Computed properties of Pd3Au3Sn2 (R-3m)

Pd3Au3Sn2 was derived from Co3Au3Sn2 (R-3m; itself made from Ni3Sn by substitution) by replacing Co by Pd.

PBEsol: plane-wave DFT (VASP), gave the structure
PBE: plane-wave DFT (our DFT code), relaxed for itself

Computing times, on virtual CPUs of a shared Intel Xeon (Granite Rapids) server
Method | k-points | One run
PBEsol (VASP) | 11×11×11 | not given
PBE (our DFT code) | 11×11×11 | 67 s on 2 CPUs
r2SCAN+rVV10 (our DFT code) | 11×11×11 | 3.1 min on 2 CPUs
One run is the wall time to compute the 8-atom cell from scratch, at fixed geometry with those k-points, plus any analysis of its bands, orbitals and charges, which differs between methods.

The cell's proportions changed by 26% as it relaxed. A machine-learned potential finds that this structure, once disturbed, distorts and gains at least 31 meV per atom. The density of states is a broadened average over interpolated bands, and can be 20% or more from the value at the Fermi level itself.

The crystal is trigonal (R-3m). Its primitive cell in fractional coordinates:
a, b, c = 4.528, 4.528, 8.157 Å; α, β, γ = 106.11°, 106.11°, 60°
Pd 0 0 0
Pd 0.6196 0.6196 0.8589
Pd 0.3804 0.3804 0.1411
Sn 0.2631 0.2631 0.7893
Sn 0.7369 0.7369 0.2107
Au 0.5 0.5 0.5
Au 0.1229 0.1229 0.3688
Au 0.8771 0.8771 0.6312

Property | Method and value
Formation energy (eV/atom) | PBEsol gives −0.274, PBE gives −0.249
Volume per atom (Å³) | PBEsol gives 17.15, PBE gives 18.13
Density of states at E_F (states/eV per atom) | PBEsol gives 0.38, PBE gives 0.41

It has no band gap in PBEsol. The machine-learned potential MACE-MPA-0 has no result, as it relaxes the parent to another structure.